Relaxed structures: Ta3GeSi5

One point defect at a time was put into Ta3GeSi5: Ta vacancy (10-fold site); Si-on-Ta antisite (10-fold site). The perfect cell has 27 atoms. Its lattice was held, and the atoms relaxed.

Ta3GeSi5 (C2), relaxed in PBE (VASP):
{"group": "C2", "cell": {"a": 4.837, "b": 8.392, "c": 6.629, "beta": 90.11}, "sites": [["Ge", "2b", 0, 0.8378, 0.5], ["Si", "2b", 0, 0.1599, 0.5], ["Si", "4c", 0.2387, 0.0788, 0.1677], ["Si", "4c", 0.2419, 0.9232, 0.8374], ["Ta", "2b", 0, 0.4994, 0.5], ["Ta", "4c", 0.2472, 0.2494, 0.8368]]}

A neutral Ta vacancy (10-fold site) in Ta3GeSi5 (C2), 27-atom cell, relaxed in PBE (VASP):
{"group": "C2", "cell": {"a": 14.105, "b": 8.392, "c": 8.214, "beta": 123.87}, "sites": [["Ge", "2b", 0, 0.6705, 0.5], ["Ge", "4c", 0.1588, 0.1554, 0.8167], ["Si", "2b", 0, 0.347, 0.5], ["Si", "4c", 0.0314, 0.419, 0.2302], ["Si", "4c", 0.0325, 0.0753, 0.236], ["Si", "4c", 0.136, 0.9216, 0.1036], ["Si", "4c", 0.1416, 0.5793, 0.1189], ["Si", "4c", 0.1673, 0.8383, 0.8384], ["Si", "4c", 0.1853, 0.9223, 0.5499], ["Si", "4c", 0.1924, 0.5758, 0.5482], ["Ta", "4c", 0.0284, 0.7498, 0.217], ["Ta", "4c", 0.1392, 0.25, 0.1111], ["Ta", "4c", 0.1679, 0.5017, 0.837], ["Ta", "4c", 0.1952, 0.2525, 0.5491]]}

A neutral Si-on-Ta antisite (10-fold site) in Ta3GeSi5 (C2), 27-atom cell, relaxed in PBE (VASP):
27
Lattice="2.4123 4.196 -6.6272 2.4123 -4.196 -6.6272 -4.843 0 -6.6339" pbc="T T T"
Si -0.125 -1.398 -16.596
Ge 0.036 1.363 -16.539
Si 1.157 -0.586 -14.37
Ta -1.259 -2.033 -14.34
Si -1.208 0.718 -14.301
Ta 1.168 -2.04 -12.202
Si 1.179 0.686 -12.155
Si -1.164 -3.472 -12.143
Si -1.169 -0.626 -12.136
Si 3.682 -0.612 -12.148
Ta -1.203 2.165 -12.125
Ge 2.327 -2.833 -9.946
Si -0.024 -1.416 -9.929
Ta -2.485 0.028 -9.944
Ta 2.436 0.028 -9.914
Ge -0.024 1.135 -9.929
Si -0.024 3.622 -9.929
Si 1.115 -3.472 -7.714
Ta -1.216 -2.04 -7.655
Si -3.73 -0.612 -7.709
Si 1.12 -0.626 -7.722
Si -1.228 0.686 -7.703
Ta 1.154 2.165 -7.732
Si 1.159 0.718 -5.557
Ta 1.21 -2.033 -5.517
Si -1.206 -0.586 -5.488
Si 0.076 -1.398 -3.261
